Relaxed structures: NbCoAl5

In NbCoAl5, one Co atom in 4 was replaced by Fe or Ir. All runs used one cell of 28 atoms, in which the atoms and the lattice relaxed.

NbCoAl5 (P4/mmm), relaxed in r2SCAN+rVV10 (our DFT code):
{"group": "P4/mmm", "cell": {"a": 4.035, "c": 6.501}, "sites": [["Al", "1c", 0.5, 0.5, 0], ["Al", "4i", 0, 0.5, 0.3011], ["Co", "1b", 0, 0, 0.5], ["Nb", "1a", 0, 0, 0]]}

NbCoAl5 (P4/mmm), relaxed in MS-B86bl (VASP):
{"group": "P4/mmm", "cell": {"a": 4.057, "c": 6.534}, "sites": [["Al", "1c", 0.5, 0.5, 0], ["Al", "4i", 0, 0.5, 0.3007], ["Co", "1b", 0, 0, 0.5], ["Nb", "1a", 0, 0, 0]]}

NbCoAl5 (P4/mmm), relaxed in HSE06 (our DFT code):
{"group": "P4/mmm", "cell": {"a": 4.031, "c": 6.499}, "sites": [["Al", "1c", 0.5, 0.5, 0], ["Al", "4i", 0, 0.5, 0.302], ["Co", "1b", 0, 0, 0.5], ["Nb", "1a", 0, 0, 0]]}

Fe substituting for Co in NbCoAl5 (P4/mmm), 1 in 4, relaxed in r2SCAN (our DFT code):
{"group": "I4/mmm", "cell": {"a": 8.075, "c": 13.063}, "sites": [["Al", "8f", 0.25, 0.25, 0.25], ["Al", "16n", 0, 0.2491, 0.0989], ["Al", "16n", 0, 0.2501, 0.4009], ["Co", "2b", 0, 0, 0.5], ["Co", "4c", 0, 0.5, 0], ["Fe", "2a", 0, 0, 0], ["Nb", "4d", 0, 0.5, 0.25], ["Nb", "4e", 0, 0, 0.2507]]}

Fe substituting for Co in NbCoAl5 (P4/mmm), 1 in 4, relaxed in PBEsol (our DFT code):
{"group": "I4/mmm", "cell": {"a": 8.063, "c": 13.03}, "sites": [["Al", "8f", 0.25, 0.25, 0.25], ["Al", "16n", 0, 0.2492, 0.0993], ["Al", "16n", 0, 0.2501, 0.4005], ["Co", "2b", 0, 0, 0.5], ["Co", "4c", 0, 0.5, 0], ["Fe", "2a", 0, 0, 0], ["Nb", "4d", 0, 0.5, 0.25], ["Nb", "4e", 0, 0, 0.2506]]}

Fe substituting for Co in NbCoAl5 (P4/mmm), 1 in 4, relaxed in r2SCAN+rVV10 (our DFT code):
{"group": "I4/mmm", "cell": {"a": 8.061, "c": 13.049}, "sites": [["Al", "8f", 0.25, 0.25, 0.25], ["Al", "16n", 0, 0.2491, 0.0989], ["Al", "16n", 0, 0.2501, 0.4009], ["Co", "2b", 0, 0, 0.5], ["Co", "4c", 0, 0.5, 0], ["Fe", "2a", 0, 0, 0], ["Nb", "4d", 0, 0.5, 0.25], ["Nb", "4e", 0, 0, 0.2507]]}

Fe substituting for Co in NbCoAl5 (P4/mmm), 1 in 4, relaxed in MS-B86bl (VASP):
{"group": "I4/mmm", "cell": {"a": 8.104, "c": 13.118}, "sites": [["Al", "8f", 0.25, 0.25, 0.25], ["Al", "16n", 0, 0.2492, 0.0991], ["Al", "16n", 0, 0.2501, 0.4007], ["Co", "2b", 0, 0, 0.5], ["Co", "4c", 0, 0.5, 0], ["Fe", "2a", 0, 0, 0], ["Nb", "4d", 0, 0.5, 0.25], ["Nb", "4e", 0, 0, 0.2507]]}

Fe substituting for Co in NbCoAl5 (P4/mmm), 1 in 4, relaxed in HSE06 (our DFT code):
{"group": "I4/mmm", "cell": {"a": 8.045, "c": 13.06}, "sites": [["Al", "8f", 0.25, 0.25, 0.25], ["Al", "16n", 0, 0.2487, 0.0982], ["Al", "16n", 0, 0.2502, 0.4014], ["Co", "2b", 0, 0, 0.5], ["Co", "4c", 0, 0.5, 0], ["Fe", "2a", 0, 0, 0], ["Nb", "4d", 0, 0.5, 0.25], ["Nb", "4e", 0, 0, 0.2507]]}

Ir substituting for Co in NbCoAl5 (P4/mmm), 1 in 4, relaxed in r2SCAN (our DFT code):
{"group": "I4/mmm", "cell": {"a": 8.146, "c": 13.051}, "sites": [["Al", "8f", 0.25, 0.25, 0.25], ["Al", "16n", 0, 0.2491, 0.4006], ["Al", "16n", 0, 0.2569, 0.1019], ["Co", "2b", 0, 0, 0.5], ["Co", "4c", 0, 0.5, 0], ["Ir", "2a", 0, 0, 0], ["Nb", "4d", 0, 0.5, 0.25], ["Nb", "4e", 0, 0, 0.2499]]}

Ir substituting for Co in NbCoAl5 (P4/mmm), 1 in 4, relaxed in PBEsol (our DFT code):
{"group": "I4/mmm", "cell": {"a": 8.132, "c": 13.019}, "sites": [["Al", "8f", 0.25, 0.25, 0.25], ["Al", "16n", 0, 0.249, 0.4002], ["Al", "16n", 0, 0.257, 0.1023], ["Co", "2b", 0, 0, 0.5], ["Co", "4c", 0, 0.5, 0], ["Ir", "2a", 0, 0, 0], ["Nb", "4d", 0, 0.5, 0.25], ["Nb", "4e", 0, 0, 0.2497]]}

Ir substituting for Co in NbCoAl5 (P4/mmm), 1 in 4, relaxed in r2SCAN+rVV10 (our DFT code):
{"group": "I4/mmm", "cell": {"a": 8.13, "c": 13.038}, "sites": [["Al", "8f", 0.25, 0.25, 0.25], ["Al", "16n", 0, 0.2491, 0.4006], ["Al", "16n", 0, 0.257, 0.1019], ["Co", "2b", 0, 0, 0.5], ["Co", "4c", 0, 0.5, 0], ["Ir", "2a", 0, 0, 0], ["Nb", "4d", 0, 0.5, 0.25], ["Nb", "4e", 0, 0, 0.2499]]}

Ir substituting for Co in NbCoAl5 (P4/mmm), 1 in 4, relaxed in MS-B86bl (VASP):
{"group": "I4/mmm", "cell": {"a": 8.173, "c": 13.105}, "sites": [["Al", "8f", 0.25, 0.25, 0.25], ["Al", "16n", 0, 0.2491, 0.4004], ["Al", "16n", 0, 0.2569, 0.1021], ["Co", "2b", 0, 0, 0.5], ["Co", "4c", 0, 0.5, 0], ["Ir", "2a", 0, 0, 0], ["Nb", "4d", 0, 0.5, 0.25], ["Nb", "4e", 0, 0, 0.2498]]}

Ir substituting for Co in NbCoAl5 (P4/mmm), 1 in 4, relaxed in HSE06 (our DFT code):
{"group": "I4/mmm", "cell": {"a": 8.127, "c": 13.03}, "sites": [["Al", "8f", 0.25, 0.25, 0.25], ["Al", "16n", 0, 0.2489, 0.401], ["Al", "16n", 0, 0.2573, 0.1015], ["Co", "2b", 0, 0, 0.5], ["Co", "4c", 0, 0.5, 0], ["Ir", "2a", 0, 0, 0], ["Nb", "4d", 0, 0.5, 0.25], ["Nb", "4e", 0, 0, 0.2501]]}
